Computed properties of CaRhH6 (R-3m)

This crystal was modelled from CaRhF6 (R-3) by replacing F by H.

Method
r2SCAN: meta-GGA DFT (VASP), gave the structure
PBEsol: plane-wave DFT (Quantum ESPRESSO), relaxed for itself

Computing times, on virtual CPUs of a shared Intel Xeon server
Method | k-points | One run
r2SCAN (VASP) | 9×9×9 | not given
r2SCAN (GPAW) | 9×9×9 | 2.4 min on 4 CPUs
PBEsol (Quantum ESPRESSO) | 9×9×9 | not given
HSE06 (VASP) | 8×8×8 | not given
One run is the wall time to compute the 8-atom cell from scratch, at fixed geometry with those k-points, plus any analysis of its bands, orbitals and charges, which differs between methods. HSE06 (VASP) takes its exact exchange from every second k-point along each axis.

An atom moved by 0.8 Å as the cell relaxed, so its bonds may not be those that it was built with. The cell's proportions changed by 35% as it relaxed. A machine-learned potential finds that this structure, once disturbed, distorts and gains at least 132 meV per atom. The density of states is a broadened average over interpolated bands, and can be 20% or more from the value at the Fermi level itself.

Structure
The crystal is trigonal, R-3m (No. 166, hexagonal axes), with a = 4.875 Å, c = 9.914 Å. Its sites are H 18h (0.5103, 0.0206, 0.099); Ca 3a (0, 0, 0); Rh 3b (0, 0, 1/2).

Properties
Property | Method and value
Formation energy (eV/atom) | r2SCAN gives −0.185, PBEsol gives −0.239
Volume per atom (Å³) | r2SCAN gives 8.50, PBEsol gives 8.12
Density of states at E_F (states/eV per atom) | r2SCAN gives 0.16, PBEsol gives 0.16

It has no band gap in r2SCAN, and the states at the Fermi level are mainly H s and Rh d. It has none in HSE06 either. The machine-learned potential SevenNet-l3i5 has no result, as it relaxes the crystal to another structure.